Na5HClF3 (Cm)

Na5HClF3 was derived from Cs5HF4 (C2/m) by replacing Cs by Na, then replacing 25% of the F by Cl in an ordered pattern.

VASP relaxed the cell in r2SCAN, with PBE PAW potentials (H, F, Na_pv, Cl), a 520 eV cutoff, Gaussian smearing of 0.02 eV. That geometry also served for the hybrid HSE06 (VASP). A copy was also relaxed with PBEsol (GPAW).

Computing times, on virtual CPUs of a shared Intel Xeon server
Method | k-points | One run
r2SCAN (VASP) | 8×8×8 | not given
PBEsol (GPAW) | 8×8×8 | 4.7 min on 8 CPUs
HSE06 (VASP) | 5×5×5 | not given
HSE06+BSE (VASP) | 6×6×6 | not given
One run is the wall time to compute the 10-atom cell from scratch, at fixed geometry with those k-points, plus any analysis of its bands, orbitals and charges, which differs between methods. The time of a method with +BSE in its name includes its semilocal bands and screening, but not the run whose gap it borrows.

The crystal is monoclinic (Cm). Its primitive cell in POSCAR format:
Na5HClF3
1.0
0 0 -3.4062
-3.9257 -3.9462 1.7031
-6.5118 4.289 1.7031
H Cl F Na
1 1 3 5
Direct
0.9886 0.5066 0.4707
0.7993 0.8973 0.7013
0.1981 0.1061 0.2901
0.6126 0.2899 0.9352
0.4014 0.6952 0.1076
0.0102 0.998 0.0223
0.7997 0.4018 0.1976
0.1977 0.5499 0.8455
0.5928 0.8125 0.3731
0.3996 0.2427 0.5566

Property | r2SCAN | HSE06 | PBEsol
Band gap (eV) | 4.64 | 5.31 | 3.81
Formation energy (eV/atom) | −2.217 | n/a | −1.987
Volume per atom (Å³) | 14.49 | n/a | 14.81
Harmonic-mean electron mass (m_e) | 0.695 | n/a | 0.683
Harmonic-mean hole mass (m_e) | 3.79 | n/a | n/a

In r2SCAN the gap is indirect; the valence edge is mainly H s. Excitons were added by the Bethe-Salpeter equation (HSE06+BSE, in VASP), on PBEsol bands moved rigidly to the gap of HSE06. In tests, such excitons' binding energies lay up to 35% above those of published calculations. The ions are held still. In a polar crystal their screening weakens the real binding, at times severalfold if it is well under 1 eV. The equation's k-mesh and limited bands can put its refractive index 5% off, or 10% near the absorption edge. HSE06's gap is often 1 to 3 eV too narrow in a wide-gap crystal, and about 1 eV in a thin film, which puts the excitons too low by as much, and an index up to 15% too high. In HSE06+BSE, the lowest direct exciton's binding energy is 1.56 eV, the lowest bright exciton's energy is 4.63 eV and the mean refractive index at 589 nm is 1.63. The binding energy counts from the smallest direct gap, and that exciton is bright.

At 0 K, the machine-learned potential SevenNet-0+D3(BJ) finds no imaginary vibration in a supercell of 80 atoms. Its r2SCAN energy of mixing from Na5HF4 and Na5HCl4 in the C2/m structure is +46 meV/atom.